Relaxed structures: Sr2MoAlO6

One point defect at a time was put into Sr2MoAlO6: O vacancy; Al vacancy; Sr vacancy. The perfect cell has 40 atoms. Its lattice was held, and the atoms relaxed.

Sr2MoAlO6 (Fm-3m), spin-polarized, relaxed in r2SCAN:
{"group": "Fm-3m", "cell": {"a": 7.735}, "sites": [["Al", "4a", 0, 0, 0], ["Mo", "4b", 0, 0, 0.5], ["O", "24e", 0, 0, 0.2462], ["Sr", "8c", 0.25, 0.25, 0.25]]}

Sr2MoAlO6 (Fm-3m), spin-polarized, relaxed in PBEsol:
{"group": "Fm-3m", "cell": {"a": 7.71}, "sites": [["Al", "4a", 0, 0, 0], ["Mo", "4b", 0, 0, 0.5], ["O", "24e", 0, 0, 0.2464], ["Sr", "8c", 0.25, 0.25, 0.25]]}

A neutral O vacancy in Sr2MoAlO6 (Fm-3m), 40-atom cell, spin-polarized, relaxed in r2SCAN:
{"group": "P4mm", "cell": {"a": 7.735, "c": 7.735}, "sites": [["Al", "1a", 0, 0, 0.9829], ["Al", "1b", 0.5, 0.5, 0.9984], ["Al", "2c", 0, 0.5, 0.4986], ["Mo", "1a", 0, 0, 0.4904], ["Mo", "1b", 0.5, 0.5, 0.5021], ["Mo", "2c", 0, 0.5, 0.0024], ["O", "1a", 0, 0, 0.7537], ["O", "1b", 0.5, 0.5, 0.2468], ["O", "1b", 0.5, 0.5, 0.7531], ["O", "2c", 0, 0.5, 0.2507], ["O", "2c", 0, 0.5, 0.7506], ["O", "4e", 0, 0.2412, 0.0118], ["O", "4e", 0, 0.2569, 0.4934], ["O", "4f", 0.2456, 0.5, 0.5009], ["O", "4f", 0.2551, 0.5, 0.9991], ["Sr", "4d", 0.2489, 0.2489, 0.7482], ["Sr", "4d", 0.2546, 0.2546, 0.249]]}

A neutral O vacancy in Sr2MoAlO6 (Fm-3m), 40-atom cell, spin-polarized, relaxed in PBEsol:
{"group": "P4mm", "cell": {"a": 7.71, "c": 7.71}, "sites": [["Al", "1a", 0, 0, 0.985], ["Al", "1b", 0.5, 0.5, 0.9986], ["Al", "2c", 0, 0.5, 0.4987], ["Mo", "1a", 0, 0, 0.495], ["Mo", "1b", 0.5, 0.5, 0.5015], ["Mo", "2c", 0, 0.5, 0.0021], ["O", "1a", 0, 0, 0.7526], ["O", "1b", 0.5, 0.5, 0.2457], ["O", "1b", 0.5, 0.5, 0.7539], ["O", "2c", 0, 0.5, 0.2529], ["O", "2c", 0, 0.5, 0.7476], ["O", "4e", 0, 0.2418, 0.0113], ["O", "4e", 0, 0.2547, 0.4926], ["O", "4f", 0.2457, 0.5, 0.5007], ["O", "4f", 0.254, 0.5, 0.9989], ["Sr", "4d", 0.2502, 0.2502, 0.748], ["Sr", "4d", 0.2547, 0.2547, 0.25]]}

A neutral Al vacancy in Sr2MoAlO6 (Fm-3m), 40-atom cell, spin-polarized, relaxed in r2SCAN:
{"group": "Pm-3m", "cell": {"a": 7.735}, "sites": [["Al", "3c", 0, 0.5, 0.5], ["Mo", "1b", 0.5, 0.5, 0.5], ["Mo", "3d", 0, 0, 0.5], ["O", "6e", 0, 0, 0.263], ["O", "6f", 0.2492, 0.5, 0.5], ["O", "12h", 0, 0.2542, 0.5], ["Sr", "8g", 0.2417, 0.2417, 0.2417]]}

A neutral Al vacancy in Sr2MoAlO6 (Fm-3m), 40-atom cell, spin-polarized, relaxed in PBEsol (doubtful):
{"group": "Pm-3m", "cell": {"a": 7.71}, "sites": [["Al", "3c", 0, 0.5, 0.5], ["Mo", "1b", 0.5, 0.5, 0.5], ["Mo", "3d", 0, 0, 0.5], ["O", "6e", 0, 0, 0.2616], ["O", "6f", 0.2489, 0.5, 0.5], ["O", "12h", 0, 0.2539, 0.5], ["Sr", "8g", 0.2413, 0.2413, 0.2413]]}

A neutral Sr vacancy in Sr2MoAlO6 (Fm-3m), 40-atom cell, spin-polarized, relaxed in r2SCAN:
{"group": "P-43m", "cell": {"a": 7.735}, "sites": [["Al", "4e", 0.2506, 0.2506, 0.7494], ["Mo", "4e", 0.2553, 0.2553, 0.2553], ["O", "12i", 0.0014, 0.2504, 0.7496], ["O", "12i", 0.2457, 0.2457, 0.5017], ["Sr", "1a", 0, 0, 0], ["Sr", "3c", 0, 0.5, 0.5], ["Sr", "3d", 0, 0, 0.5]]}

A neutral Sr vacancy in Sr2MoAlO6 (Fm-3m), 40-atom cell, spin-polarized, relaxed in PBEsol:
{"group": "P-43m", "cell": {"a": 7.71}, "sites": [["Al", "4e", 0.2508, 0.2508, 0.7492], ["Mo", "4e", 0.2546, 0.2546, 0.2546], ["O", "12i", 0.0015, 0.2502, 0.7498], ["O", "12i", 0.2454, 0.2454, 0.5017], ["Sr", "1a", 0, 0, 0], ["Sr", "3c", 0, 0.5, 0.5], ["Sr", "3d", 0, 0, 0.5]]}
